Relaxed structures: Ag2Cu3

In Ag2Cu3, one Cu atom in 18 (next to 6 Ag and 6 Cu) was replaced by Mn, Fe or Cd. All runs used one cell of 30 atoms, in which the atoms and the lattice relaxed.

Ag2Cu3 (P42/m), relaxed in PBEsol:
{"group": "P4_2/m", "cell": {"a": 5.944, "c": 3.827}, "sites": [["Ag", "4j", 0.2803, 0.3954, 0.5], ["Cu", "2c", 0, 0.5, 0], ["Cu", "4j", 0.1027, 0.8202, 0.5]]}

Ag2Cu3 (P42/m), relaxed in HSE06:
{"group": "P4_2/m", "cell": {"a": 6.056, "c": 3.906}, "sites": [["Ag", "4j", 0.2807, 0.3955, 0.5], ["Cu", "2c", 0, 0.5, 0], ["Cu", "4j", 0.1027, 0.8197, 0.5]]}

Ag2Cu3 (P42/m), relaxed in HISS:
{"group": "P4_2/m", "cell": {"a": 6.054, "c": 3.914}, "sites": [["Ag", "4j", 0.2808, 0.3957, 0.5], ["Cu", "2c", 0, 0.5, 0], ["Cu", "4j", 0.1029, 0.8198, 0.5]]}

Mn substituting for Cu (next to 6 Ag and 6 Cu) in Ag2Cu3 (P42/m), 1 in 18, spin-polarized, relaxed in PBEsol:
{"group": "P2/m", "cell": {"a": 5.92, "b": 11.509, "c": 5.996, "beta": 90.52}, "sites": [["Ag", "2m", 0.2803, 0, 0.5998], ["Ag", "2n", 0.3957, 0.5, 0.2807], ["Ag", "4o", 0.2791, 0.3344, 0.6055], ["Ag", "4o", 0.3931, 0.1691, 0.2834], ["Cu", "1f", 0, 0.5, 0.5], ["Cu", "2j", 0.5, 0.3334, 0], ["Cu", "2k", 0, 0.1672, 0.5], ["Cu", "2m", 0.0989, 0, 0.1806], ["Cu", "2n", 0.1802, 0.5, 0.8985], ["Cu", "4o", 0.1024, 0.3342, 0.1794], ["Cu", "4o", 0.1803, 0.1669, 0.8964], ["Mn", "1d", 0.5, 0, 0]]}

Mn substituting for Cu (next to 6 Ag and 6 Cu) in Ag2Cu3 (P42/m), 1 in 18, spin-polarized, relaxed in r2SCAN:
{"group": "P2/m", "cell": {"a": 5.974, "b": 11.577, "c": 6.057, "beta": 90.59}, "sites": [["Ag", "2m", 0.2793, 0, 0.5982], ["Ag", "2n", 0.3952, 0.5, 0.2794], ["Ag", "4o", 0.2782, 0.3348, 0.6063], ["Ag", "4o", 0.3916, 0.1699, 0.2833], ["Cu", "1f", 0, 0.5, 0.5], ["Cu", "2j", 0.5, 0.3332, 0], ["Cu", "2k", 0, 0.1677, 0.5], ["Cu", "2m", 0.096, 0, 0.18], ["Cu", "2n", 0.179, 0.5, 0.8988], ["Cu", "4o", 0.102, 0.3347, 0.1781], ["Cu", "4o", 0.1782, 0.1677, 0.8961], ["Mn", "1d", 0.5, 0, 0]]}

Fe substituting for Cu (next to 6 Ag and 6 Cu) in Ag2Cu3 (P42/m), 1 in 18, spin-polarized, relaxed in PBEsol:
{"group": "P2/m", "cell": {"a": 5.921, "b": 11.504, "c": 5.965, "beta": 90.21}, "sites": [["Ag", "2m", 0.2804, 0, 0.6035], ["Ag", "2n", 0.3959, 0.5, 0.2808], ["Ag", "4o", 0.279, 0.3336, 0.6051], ["Ag", "4o", 0.3948, 0.1678, 0.2821], ["Cu", "1f", 0, 0.5, 0.5], ["Cu", "2j", 0.5, 0.3334, 0], ["Cu", "2k", 0, 0.1662, 0.5], ["Cu", "2m", 0.1037, 0, 0.1792], ["Cu", "2n", 0.1798, 0.5, 0.8981], ["Cu", "4o", 0.1029, 0.3333, 0.1794], ["Cu", "4o", 0.1815, 0.1657, 0.8975], ["Fe", "1d", 0.5, 0, 0]]}

Fe substituting for Cu (next to 6 Ag and 6 Cu) in Ag2Cu3 (P42/m), 1 in 18, spin-polarized, relaxed in r2SCAN:
{"group": "P2/m", "cell": {"a": 5.958, "b": 11.597, "c": 6.028, "beta": 90.27}, "sites": [["Ag", "2m", 0.2781, 0, 0.6017], ["Ag", "2n", 0.3951, 0.5, 0.2791], ["Ag", "4o", 0.2782, 0.3343, 0.6052], ["Ag", "4o", 0.3947, 0.1685, 0.2815], ["Cu", "1f", 0, 0.5, 0.5], ["Cu", "2j", 0.5, 0.3335, 0], ["Cu", "2k", 0, 0.1671, 0.5], ["Cu", "2m", 0.1031, 0, 0.177], ["Cu", "2n", 0.1782, 0.5, 0.8979], ["Cu", "4o", 0.1029, 0.3335, 0.1778], ["Cu", "4o", 0.1788, 0.1667, 0.8963], ["Fe", "1d", 0.5, 0, 0]]}

Cd substituting for Cu (next to 6 Ag and 6 Cu) in Ag2Cu3 (P42/m), 1 in 18, relaxed in PBEsol:
{"group": "P2/m", "cell": {"a": 5.964, "b": 11.529, "c": 6.018, "beta": 90.57}, "sites": [["Ag", "2m", 0.2788, 0, 0.5918], ["Ag", "2n", 0.3951, 0.5, 0.2806], ["Ag", "4o", 0.2794, 0.3361, 0.6062], ["Ag", "4o", 0.3904, 0.1729, 0.2863], ["Cd", "1d", 0.5, 0, 0], ["Cu", "1f", 0, 0.5, 0.5], ["Cu", "2j", 0.5, 0.3345, 0], ["Cu", "2k", 0, 0.1694, 0.5], ["Cu", "2m", 0.0902, 0, 0.1841], ["Cu", "2n", 0.1808, 0.5, 0.8988], ["Cu", "4o", 0.1013, 0.3362, 0.1796], ["Cu", "4o", 0.1764, 0.1706, 0.8947]]}

Cd substituting for Cu (next to 6 Ag and 6 Cu) in Ag2Cu3 (P42/m), 1 in 18, relaxed in r2SCAN:
{"group": "P2/m", "cell": {"a": 6.017, "b": 11.6, "c": 6.07, "beta": 90.62}, "sites": [["Ag", "2m", 0.2778, 0, 0.5917], ["Ag", "2n", 0.3945, 0.5, 0.2797], ["Ag", "4o", 0.2784, 0.3362, 0.6071], ["Ag", "4o", 0.3893, 0.1732, 0.2857], ["Cd", "1d", 0.5, 0, 0], ["Cu", "1f", 0, 0.5, 0.5], ["Cu", "2j", 0.5, 0.3345, 0], ["Cu", "2k", 0, 0.1695, 0.5], ["Cu", "2m", 0.0894, 0, 0.183], ["Cu", "2n", 0.1793, 0.5, 0.8991], ["Cu", "4o", 0.101, 0.3364, 0.1782], ["Cu", "4o", 0.1747, 0.1707, 0.8948]]}

Cd substituting for Cu (next to 6 Ag and 6 Cu) in Ag2Cu3 (P42/m), 1 in 18, relaxed in HSE06:
{"group": "P2/m", "cell": {"a": 6.091, "b": 11.723, "c": 6.152, "beta": 90.65}, "sites": [["Ag", "2m", 0.2791, 0, 0.5924], ["Ag", "2n", 0.3946, 0.5, 0.281], ["Ag", "4o", 0.2801, 0.3361, 0.6061], ["Ag", "4o", 0.3902, 0.1728, 0.287], ["Cd", "1d", 0.5, 0, 0], ["Cu", "1f", 0, 0.5, 0.5], ["Cu", "2j", 0.5, 0.3344, 0], ["Cu", "2k", 0, 0.1694, 0.5], ["Cu", "2m", 0.0906, 0, 0.185], ["Cu", "2n", 0.1815, 0.5, 0.899], ["Cu", "4o", 0.1004, 0.336, 0.1804], ["Cu", "4o", 0.1775, 0.1704, 0.8953]]}

Cd substituting for Cu (next to 6 Ag and 6 Cu) in Ag2Cu3 (P42/m), 1 in 18, relaxed in HISS:
{"group": "P2/m", "cell": {"a": 6.09, "b": 11.722, "c": 6.152, "beta": 90.64}, "sites": [["Ag", "2m", 0.2793, 0, 0.5927], ["Ag", "2n", 0.3946, 0.5, 0.281], ["Ag", "4o", 0.2804, 0.336, 0.6058], ["Ag", "4o", 0.3904, 0.1726, 0.2871], ["Cd", "1d", 0.5, 0, 0], ["Cu", "1f", 0, 0.5, 0.5], ["Cu", "2j", 0.5, 0.3343, 0], ["Cu", "2k", 0, 0.1693, 0.5], ["Cu", "2m", 0.0911, 0, 0.185], ["Cu", "2n", 0.1815, 0.5, 0.8989], ["Cu", "4o", 0.1004, 0.3359, 0.1804], ["Cu", "4o", 0.1778, 0.1702, 0.8954]]}
